Relaxed structures: BaPtBiO6

In BaPtBiO6, every Pt atom was replaced by Ni or Pd. Each began in the structure of BaPtBiO6, and the atoms and the lattice relaxed within its symmetry.

BaNiBiO6 (P312), spin-polarized, relaxed in PBEsol (VASP):
{"group": "P312", "cell": {"a": 5.254, "c": 5.705}, "sites": [["Ba", "1a", 0, 0, 0], ["Bi", "1d", "1/3", "2/3", 0.5], ["Ni", "1f", "2/3", "1/3", 0.5], ["O", "6l", 0.3977, 0.0372, 0.695]]}

BaPdBiO6 (P312), relaxed in r2SCAN (VASP):
{"group": "P312", "cell": {"a": 5.412, "c": 5.787}, "sites": [["Ba", "1a", 0, 0, 0], ["Bi", "1d", "1/3", "2/3", 0.5], ["O", "6l", 0.3862, 0.0204, 0.6973], ["Pd", "1f", "2/3", "1/3", 0.5]]}

BaPdBiO6 (P312), relaxed in PBEsol (VASP):
{"group": "P312", "cell": {"a": 5.406, "c": 5.706}, "sites": [["Ba", "1a", 0, 0, 0], ["Bi", "1d", "1/3", "2/3", 0.5], ["O", "6l", 0.3856, 0.023, 0.6992], ["Pd", "1f", "2/3", "1/3", 0.5]]}

BaNiBiO6 (P312), held on the lattice of BaPtBiO6, spin-polarized, relaxed in r2SCAN (VASP):
{"group": "P312", "cell": {"a": 5.458, "c": 5.754}, "sites": [["Ba", "1a", 0, 0, 0], ["Bi", "1d", "1/3", "2/3", 0.5], ["Ni", "1f", "2/3", "1/3", 0.5], ["O", "6l", 0.3999, 0.0351, 0.6891]]}

BaNiBiO6 (P312), held on the lattice of BaPtBiO6, spin-polarized, relaxed in PBEsol (VASP):
{"group": "P312", "cell": {"a": 5.462, "c": 5.665}, "sites": [["Ba", "1a", 0, 0, 0], ["Bi", "1d", "1/3", "2/3", 0.5], ["Ni", "1f", "2/3", "1/3", 0.5], ["O", "6l", 0.4007, 0.0366, 0.6923]]}
